Relaxed structures: In4TeSe2S

In In4TeSe2S, every In atom was replaced by Al or Ga. Each began in the structure of In4TeSe2S, and the atoms and the lattice relaxed within its symmetry.

In4TeSe2S (R3m), relaxed in PBE+D3(BJ) (Quantum ESPRESSO):
{"group": "R3m", "cell": {"a": 4.069, "c": 49.719}, "sites": [["In", "3a", 0, 0, 0.054], ["In", "3a", 0, 0, 0.5044], ["In", "3a", 0, 0, 0.5604], ["In", "3a", 0, 0, 0.9978], ["S", "3a", 0, 0, 0.9153], ["Se", "3a", 0, 0, 0.3059], ["Se", "3a", 0, 0, 0.4129], ["Te", "3a", 0, 0, 0.8069]]}

In4TeSe2S (R3m), relaxed in LDA (VASP):
{"group": "R3m", "cell": {"a": 4.016, "c": 48.842}, "sites": [["In", "3a", 0, 0, 0.0025], ["In", "3a", 0, 0, 0.4393], ["In", "3a", 0, 0, 0.4954], ["In", "3a", 0, 0, 0.9462], ["S", "3a", 0, 0, 0.0841], ["Se", "3a", 0, 0, 0.5872], ["Se", "3a", 0, 0, 0.6946], ["Te", "3a", 0, 0, 0.193]]}

Al4TeSe2S (R3m), relaxed in PBE+D3(BJ) (Quantum ESPRESSO):
{"group": "R3m", "cell": {"a": 3.771, "c": 48.835}, "sites": [["Al", "3a", 0, 0, 0.0002], ["Al", "3a", 0, 0, 0.4414], ["Al", "3a", 0, 0, 0.4937], ["Al", "3a", 0, 0, 0.9478], ["S", "3a", 0, 0, 0.0884], ["Se", "3a", 0, 0, 0.5908], ["Se", "3a", 0, 0, 0.6904], ["Te", "3a", 0, 0, 0.1896]]}

Al4TeSe2S (R3m), relaxed in LDA (VASP):
{"group": "R3m", "cell": {"a": 3.746, "c": 48.467}, "sites": [["Al", "3a", 0, 0, 0.0007], ["Al", "3a", 0, 0, 0.4409], ["Al", "3a", 0, 0, 0.4937], ["Al", "3a", 0, 0, 0.9478], ["S", "3a", 0, 0, 0.0878], ["Se", "3a", 0, 0, 0.5908], ["Se", "3a", 0, 0, 0.691], ["Te", "3a", 0, 0, 0.1897]]}

Ga4TeSe2S (R3m), relaxed in PBE+D3(BJ) (Quantum ESPRESSO):
{"group": "R3m", "cell": {"a": 3.81, "c": 47.372}, "sites": [["Ga", "3a", 0, 0, 0], ["Ga", "3a", 0, 0, 0.0516], ["Ga", "3a", 0, 0, 0.5067], ["Ga", "3a", 0, 0, 0.5581], ["S", "3a", 0, 0, 0.9123], ["Se", "3a", 0, 0, 0.309], ["Se", "3a", 0, 0, 0.4096], ["Te", "3a", 0, 0, 0.8104]]}

Ga4TeSe2S (R3m), relaxed in LDA (VASP):
{"group": "R3m", "cell": {"a": 3.759, "c": 46.806}, "sites": [["Ga", "3a", 0, 0, 0.0514], ["Ga", "3a", 0, 0, 0.5069], ["Ga", "3a", 0, 0, 0.5582], ["Ga", "3a", 0, 0, 0], ["S", "3a", 0, 0, 0.9124], ["Se", "3a", 0, 0, 0.3089], ["Se", "3a", 0, 0, 0.4093], ["Te", "3a", 0, 0, 0.8106]]}
